Relaxed structures: HfTi4N5

In HfTi4N5, one N atom in 20 (site 2 of 3) was replaced by C or O. All runs used one cell of 40 atoms, in which the atoms and the lattice relaxed.

HfTi4N5 (R-3m), relaxed in r2SCAN+D3(BJ):
{"group": "R-3m", "cell": {"a": 3.033, "c": 36.941}, "sites": [["Hf", "3a", 0, 0, 0], ["N", "3b", 0, 0, 0.5], ["N", "6c", 0, 0, 0.1017], ["N", "6c", 0, 0, 0.2973], ["Ti", "6c", 0, 0, 0.1995], ["Ti", "6c", 0, 0, 0.4028]]}

C substituting for N (site 2 of 3) in HfTi4N5 (R-3m), 1 in 20, relaxed in PBEsol:
{"group": "R3m", "cell": {"a": 6.057, "c": 36.895}, "sites": [["C", "3a", 0, 0, 0.7031], ["Hf", "3a", 0, 0, 0], ["Hf", "9b", 0.1669, 0.3339, 0.3334], ["N", "3a", 0, 0, 0.1021], ["N", "3a", 0, 0, 0.2965], ["N", "3a", 0, 0, 0.5001], ["N", "3a", 0, 0, 0.8982], ["N", "9b", 0.0003, 0.5001, 0.703], ["N", "9b", 0.0008, 0.5004, 0.1019], ["N", "9b", 0.1667, 0.3334, 0.8333], ["N", "9b", 0.1667, 0.3334, 0.2316], ["N", "9b", 0.1671, 0.3342, 0.6303], ["Ti", "3a", 0, 0, 0.1994], ["Ti", "3a", 0, 0, 0.4029], ["Ti", "3a", 0, 0, 0.5972], ["Ti", "3a", 0, 0, 0.8007], ["Ti", "9b", 0.0006, 0.5003, 0.597], ["Ti", "9b", 0.0031, 0.5015, 0.4026], ["Ti", "9b", 0.1667, 0.3333, 0.5327], ["Ti", "9b", 0.167, 0.334, 0.1342]]}

C substituting for N (site 2 of 3) in HfTi4N5 (R-3m), 1 in 20, relaxed in r2SCAN+D3(BJ):
{"group": "R3m", "cell": {"a": 6.074, "c": 36.98}, "sites": [["C", "3a", 0, 0, 0.703], ["Hf", "3a", 0, 0, 0], ["Hf", "9b", 0.1672, 0.3344, 0.3335], ["N", "3a", 0, 0, 0.102], ["N", "3a", 0, 0, 0.2968], ["N", "3a", 0, 0, 0.5001], ["N", "3a", 0, 0, 0.8983], ["N", "9b", 0.0002, 0.5001, 0.7027], ["N", "9b", 0.0009, 0.5005, 0.1019], ["N", "9b", 0.1667, 0.3334, 0.2317], ["N", "9b", 0.1667, 0.3334, 0.8333], ["N", "9b", 0.1673, 0.3345, 0.6305], ["Ti", "3a", 0, 0, 0.1995], ["Ti", "3a", 0, 0, 0.4029], ["Ti", "3a", 0, 0, 0.5972], ["Ti", "3a", 0, 0, 0.8006], ["Ti", "9b", 0.0007, 0.5003, 0.597], ["Ti", "9b", 0.0041, 0.502, 0.4025], ["Ti", "9b", 0.1667, 0.3334, 0.5328], ["Ti", "9b", 0.167, 0.3341, 0.1341]]}

O substituting for N (site 2 of 3) in HfTi4N5 (R-3m), 1 in 20, relaxed in PBEsol:
{"group": "R3m", "cell": {"a": 6.048, "c": 36.915}, "sites": [["Hf", "3a", 0, 0, 0.0001], ["Hf", "9b", 0.0049, 0.5024, 0.9992], ["N", "3a", 0, 0, 0.1027], ["N", "3a", 0, 0, 0.2967], ["N", "3a", 0, 0, 0.4999], ["N", "3a", 0, 0, 0.8982], ["N", "9b", 0.0003, 0.5002, 0.8983], ["N", "9b", 0.0004, 0.5002, 0.2969], ["N", "9b", 0.0007, 0.5004, 0.5001], ["N", "9b", 0.1669, 0.3339, 0.0362], ["N", "9b", 0.1676, 0.3352, 0.4347], ["O", "3a", 0, 0, 0.7031], ["Ti", "3a", 0, 0, 0.1993], ["Ti", "3a", 0, 0, 0.4025], ["Ti", "3a", 0, 0, 0.5969], ["Ti", "3a", 0, 0, 0.8007], ["Ti", "9b", 0.0003, 0.5001, 0.1994], ["Ti", "9b", 0.0009, 0.5005, 0.8006], ["Ti", "9b", 0.1668, 0.3335, 0.9308], ["Ti", "9b", 0.1749, 0.3498, 0.737]]}

O substituting for N (site 2 of 3) in HfTi4N5 (R-3m), 1 in 20, relaxed in r2SCAN+D3(BJ):
{"group": "R3m", "cell": {"a": 6.065, "c": 36.999}, "sites": [["Hf", "3a", 0, 0, 0], ["Hf", "9b", 0.0057, 0.5028, 0.9992], ["N", "3a", 0, 0, 0.1028], ["N", "3a", 0, 0, 0.2969], ["N", "3a", 0, 0, 0.4999], ["N", "3a", 0, 0, 0.8982], ["N", "9b", 0.0003, 0.5001, 0.8983], ["N", "9b", 0.0008, 0.5004, 0.5001], ["N", "9b", 0.0009, 0.5005, 0.2973], ["N", "9b", 0.1668, 0.3336, 0.036], ["N", "9b", 0.1677, 0.3354, 0.4346], ["O", "3a", 0, 0, 0.7027], ["Ti", "3a", 0, 0, 0.1993], ["Ti", "3a", 0, 0, 0.4025], ["Ti", "3a", 0, 0, 0.5969], ["Ti", "3a", 0, 0, 0.8006], ["Ti", "9b", 0.0004, 0.5002, 0.1995], ["Ti", "9b", 0.0011, 0.5006, 0.8006], ["Ti", "9b", 0.1669, 0.3338, 0.9308], ["Ti", "9b", 0.1754, 0.3509, 0.7371]]}
